Crystal record: Mg3RhFeO6 (C2/c)

The starting structure is that of Ca3CuRhO6 (C2/c), with Cu replaced by Fe, and Ca replaced by Mg.

VASP relaxed the atoms and the lattice in PBE+U, with PBE PAW potentials (O, Mg, Fe_pv, Rh_pv), a 520 eV cutoff, Gaussian smearing of 0.05 eV, U = 5.3 eV on Fe d and 4×4×4 k-points along the computed cell's own vectors. r2SCAN was run once at that geometry, with no U, from the same starting spins. The spins are collinear and spin–orbit coupling is left out, so no moment has an orbital part. An atom's moment is the part within a sphere round it, so the atoms' moments needn't add up to the cell's. In a test, such moments on V to Ni lay typically 0.2 to 0.4 μB from measured ordered moments. In a test, a search of spin orders like the one below ended with antiparallel spins for three in four known antiferromagnets, and with parallel ones for seven in eight ferromagnets.

Computing times, on virtual CPUs of a shared server
Method | k-points | Work | Runs | Total CPU time
PBE+U (VASP) | 4×4×4 | 1 cell of 22 atoms, relaxed | 5 | 83 min
r2SCAN (VASP) | 4×4×4 | 1 cell of 22 atoms, fixed geometry | 1 | 34 min
A total includes any relaxation, mostly from another method's geometry, and further runs for band edges, spin states, other properties or references, whose cells and meshes can differ.

A machine-learned potential finds that the relaxed structure, once disturbed, distorts and gains about 12 meV per atom or more. The atoms moved far, or the cell changed much in shape, as it relaxed. So its bonds may not be those of the starting structure. The PBE+U formation energy is against the pure elements, each relaxed by the same method but with no U on Fe. It includes the fitted corrections of Wang et al. (2021) that the Materials Project uses: −0.687 eV for each O and −2.256 eV for each Fe. In a test on known compounds, such values lay typically 0.05 eV per atom from measured enthalpies, and over 0.18 in one case of ten. It doesn't show whether the crystal is stable against other compounds.

The crystal is monoclinic (C2/c). Its 22-atom cell in POSCAR format:
Mg3RhFeO6
1.0
4.1369 -4.4028 -0.2016
4.1369 4.4028 -0.2016
-0.3282 0 6.8286
O Mg Fe Rh
12 6 2 2
Direct
0.1804 0.0685 0.9199
0.5441 0.0203 0.7005
0.0685 0.1804 0.4199
0.9315 0.8196 0.5801
0.3251 0.5823 0.548
0.5823 0.3251 0.048
0.0203 0.5441 0.2005
0.8196 0.9315 0.0801
0.4559 0.9797 0.2995
0.4177 0.6749 0.952
0.6749 0.4177 0.452
0.9797 0.4559 0.7995
0.4032 0.2413 0.5156
0.2413 0.4032 0.0156
0.8866 0.1134 0.75
0.5968 0.7587 0.4844
0.1134 0.8866 0.25
0.7587 0.5968 0.9844
0.7816 0.2184 0.25
0.2184 0.7816 0.75
0.5 0 0
0 0.5 0.5

Spin moments in μB, in the same order of atoms:
PBE+U: −0.07 −0.04 0.07 −0.07 −0.11 0.11 0.04 0.07 0.04 −0.11 0.11 −0.04 0.00 0.00 0.00 0.00 0.00 0.00 4.14 −4.14 0.00 0.00
r2SCAN: −0.10 −0.06 0.10 −0.10 −0.14 0.14 0.06 0.10 0.06 −0.14 0.14 −0.06 0.00 0.00 0.00 0.00 0.00 0.00 3.95 −3.95 0.00 0.00

Net spin moment of the 22-atom cell: PBE+U gives 0.00 μB, r2SCAN gives 0.00 μB
Formation energy: PBE+U gives −2.102 eV/atom
Volume: PBE+U gives 11.28 Å³ per atom

In PBE+U the state given has antiparallel spins that cancel, and a gap at the computed k-points. Its spins started with sizes of 5 μB on Fe. The crystal was first relaxed from a start with parallel spins, and one other pattern of signs was then tried at that geometry. That lay 34 meV per atom of Fe below the first state, so it was relaxed in its turn and is the one given. The first had parallel spins, with a net moment of 10.00 μB for this cell. An order that wasn't tried may lie lower. The relaxation kept the symmetry of the atoms and their starting spins. Any distortions of under 0.02 Å were then averaged out.